Crystal record: GaIn2B2N5 (Cm)

GaIn2B2N5 was built from GaAl2B2N5 (Cm; itself made from BN by substitution) by replacing Al by In.

Structure relaxed by r2SCAN in a DFT program. Also run on that structure: the hybrid HSE06. Relaxed separately: PBEsol.

Computing times, on virtual CPUs of a shared Intel Xeon server
Method | k-points | One run
r2SCAN | 9×6×9 | 3.9 min on 1 CPU
PBEsol | 9×6×9 | 2.7 min on 1 CPU
r2SCAN+D3(BJ) | 9×6×9 | 1.9 min on 1 CPU
HSE06 | 5×4×5 | 2.9 min on 1 CPU
One run is the wall time to compute the 10-atom cell from scratch, at fixed geometry with those k-points, plus any analysis of its bands, orbitals and charges, which differs between methods.

A machine-learned potential finds that this structure, once disturbed, distorts and gains at least 190 meV per atom.

The crystal is monoclinic (Cm). Its primitive cell in JSON:
{"lattice_angstrom": [[0.0, -3.0069, 0.0], [4.5635, 0.0, -0.008], [-2.2991, 1.5035, 7.4439]], "species": ["B", "B", "N", "N", "N", "N", "N", "In", "In", "Ga"], "fractional": [[0.206, 0.2073, 0.412], [0.3951, 0.4147, 0.7901], [0.4739, 0.7217, 0.9478], [0.1169, 0.2968, 0.2337], [0.7014, 0.0145, 0.4028], [0.2995, 0.4623, 0.5991], [0.9092, 0.2324, 0.8184], [0.5966, 0.5975, 0.1932], [0.8042, 0.8, 0.6085], [0.9972, 0.0029, 0.9944]]}

Band gap (eV): r2SCAN gives 1.41, HSE06 gives 2.22, PBEsol gives 1.06
Formation energy (eV/atom): r2SCAN gives −0.298, PBEsol gives −0.286
Volume per atom (Å³): r2SCAN gives 10.21, PBEsol gives 10.13
Bulk modulus (GPa): PBEsol gives 208
Harmonic-mean electron mass (m_e): r2SCAN gives 0.224, PBEsol gives 0.215

In r2SCAN the gap is direct; the valence edge is mainly N p; the conduction edge is mainly N s and In s.

At 0 K, r2SCAN finds it unstable, with imaginary vibration at the zone centre (down to 119i cm⁻¹), though PBEsol finds no imaginary vibration at the zone centre.